Computed properties of PdCu7 (Pmm2)

This crystal was modelled from AuAg7 (Pmm2; itself made from Ag by substitution) by replacing Au by Pd, then replacing Ag by Cu.

The geometry is from PBEsol (GPAW, 550 eV cutoff) under symmetry constraints. Values from the machine-learned potential PET-OMAD-S follow a separate relaxation.

Computing times, on virtual CPUs of a shared server
Method | k-points | One run
PBEsol (GPAW) | 15×9×4 | 2.7 min on 4 CPUs
PET-OMAD-S | n/a | under 1 s on 1 CPU
One run is the wall time to compute the 8-atom cell from scratch, at fixed geometry with those k-points, plus any analysis of its bands, orbitals and charges, which differs between methods.

The density of states is a broadened average over interpolated bands, and can be 20% or more from the value at the Fermi level itself.

The crystal is orthorhombic (Pmm2). Its primitive cell in extended XYZ format, in Å:
8
Lattice="2.6094 0 0 0 -4.1854 0 0 0 -8.7466" pbc="T T T"
Cu 0 -2.093 -7.265
Cu 0 0 -5.741
Cu 1.305 -2.093 -5.113
Cu 1.305 0 -3.622
Cu 0 -2.093 -2.96
Cu 0 0 -1.499
Cu 1.305 -2.093 -0.793
Pd 1.305 0 -7.993

Property | Method and value
Formation energy (eV/atom) | PBEsol gives −0.019, PET-OMAD-S gives −0.026
Volume per atom (Å³) | PBEsol gives 11.94, PET-OMAD-S gives 11.82
Bulk modulus (GPa) | PET-OMAD-S gives 159
Density of states at E_F (states/eV per atom) | PBEsol gives 0.33

It has no band gap in PBEsol. The tight-binding model GFN1-xTB disagrees on the volume per atom, giving 14.00 Å³.

At 0 K, PET-OMAD-S finds no imaginary vibration in a supercell of 64 atoms.